Cubic Li2PtF6 from first principles

This crystal was derived from Li2PtH6 (Fm-3m) by replacing H by F.

We optimised the atoms and lattice with plane-wave HSE06 in VASP, keeping the symmetry. We then ran RPA@r2SCAN (VASP) on the result. For comparison we relaxed it with r2SCAN (VASP).

Computing times, on virtual CPUs of a shared AMD EPYC server
Method | k-points | One run
HSE06 (VASP) | 5×5×5 | not given
r2SCAN (VASP) | 7×7×7 | not given
rSCAN (GPAW) | 7×7×7 | 2.5 min on 2 CPUs
OFR2 (VASP) | 7×7×7 | not given
DD-RSH-CAM (VASP) | 4×4×4 | not given
RPA@r2SCAN (VASP) | n/a | not given
One run is the wall time to compute the 9-atom cell from scratch, at fixed geometry with those k-points, plus any analysis of its bands, orbitals and charges, which differs between methods. One run of DD-RSH-CAM (VASP) leaves out the run for its permittivity. Semilocal runs correct the energies, forces and stresses of HSE06 (VASP) for a coarse k-mesh, and a single run's time leaves them out. The RPA's time for a cell covers about twenty starts of its program, on the primitive cell and several k-meshes, which count as one run.

A machine-learned potential finds that this structure, once disturbed, distorts and gains at least 192 meV per atom. Spin-orbit coupling is left out of the properties listed below, though the crystal holds Pt. The RPA's numerical error is about 5 meV per atom in a crystal with a clear gap and 15 in one without, or at times three times that, so it doesn't resolve smaller differences.

The crystal is cubic (Fm-3m). Its primitive cell in POSCAR format:
Li2PtF6
1.0
2.7574 3.8995 -2.7574
2.7574 3.8995 2.7574
5.5147 0 0
F Li Pt
6 2 1
Direct
0.753 0.247 0.247
0.247 0.753 0.753
0.247 0.753 0.247
0.753 0.247 0.753
0.247 0.247 0.753
0.753 0.753 0.247
0.25 0.25 0.25
0.75 0.75 0.75
0 0 0

Band gap (eV): HSE06 gives 4.79, r2SCAN gives 2.91
Formation energy (eV/atom): HSE06 gives −1.954, r2SCAN gives −2.042, RPA@r2SCAN gives −1.897
Volume per atom (Å³): HSE06 gives 13.18, r2SCAN gives 12.69
Harmonic-mean electron mass (m_e): r2SCAN gives 1.342

In HSE06 the gap is direct. The hybrid DD-RSH-CAM in the program VASP disagrees on the band gap, giving 8.90 eV. LDA in the program GPAW disagrees on the volume per atom, giving 11.65 Å³.

At 0 K, PBEsol in the program VASP finds it unstable, with imaginary vibration at the zone centre (down to 214i cm⁻¹).